Relaxed structures: BaCaSi4

A uniaxial stress strained BaCaSi4 along [010]. Positive strain is tensile. Indices refer to the conventional cell of the ordered crystal (P2/m). On the hexagonal axes of the simpler crystal in which Ca and Ba aren't told apart, [010] is of the type <11-20>. The atoms and the rest of the lattice relaxed, so that the only stress is the imposed one.

BaCaSi4 (P2/m), -1% uniaxial strain along [010], relaxed in PBE (GPAW):
{"group": "P2/m", "cell": {"a": 5.224, "b": 3.963, "c": 6.897, "beta": 90.68}, "sites": [["Ba", "1f", 0, 0.5, 0.5], ["Ca", "1a", 0, 0, 0], ["Si", "2m", 0.447, 0, 0.675], ["Si", "2n", 0.3998, 0.5, 0.1554]]}

BaCaSi4 (P2/m), +1% uniaxial strain along [010], relaxed in PBE (GPAW):
{"group": "P2/m", "cell": {"a": 5.195, "b": 4.043, "c": 6.848, "beta": 91.43}, "sites": [["Ba", "1f", 0, 0.5, 0.5], ["Ca", "1a", 0, 0, 0], ["Si", "2m", 0.4475, 0, 0.6755], ["Si", "2n", 0.3996, 0.5, 0.1554]]}

BaCaSi4 (P2/m), +2% uniaxial strain along [010], relaxed in PBE (GPAW):
{"group": "P2/m", "cell": {"a": 5.182, "b": 4.083, "c": 6.82, "beta": 91.81}, "sites": [["Ba", "1f", 0, 0.5, 0.5], ["Ca", "1a", 0, 0, 0], ["Si", "2m", 0.4479, 0, 0.6759], ["Si", "2n", 0.3996, 0.5, 0.1555]]}

BaCaSi4 (P2/m), +2% uniaxial strain along [010], other dimensions held, relaxed in PBE (GPAW):
{"group": "P2/m", "cell": {"a": 5.21, "b": 4.083, "c": 6.873, "beta": 91.05}, "sites": [["Ba", "1f", 0, 0.5, 0.5], ["Ca", "1a", 0, 0, 0], ["Si", "2m", 0.447, 0, 0.6759], ["Si", "2n", 0.4001, 0.5, 0.1558]]}
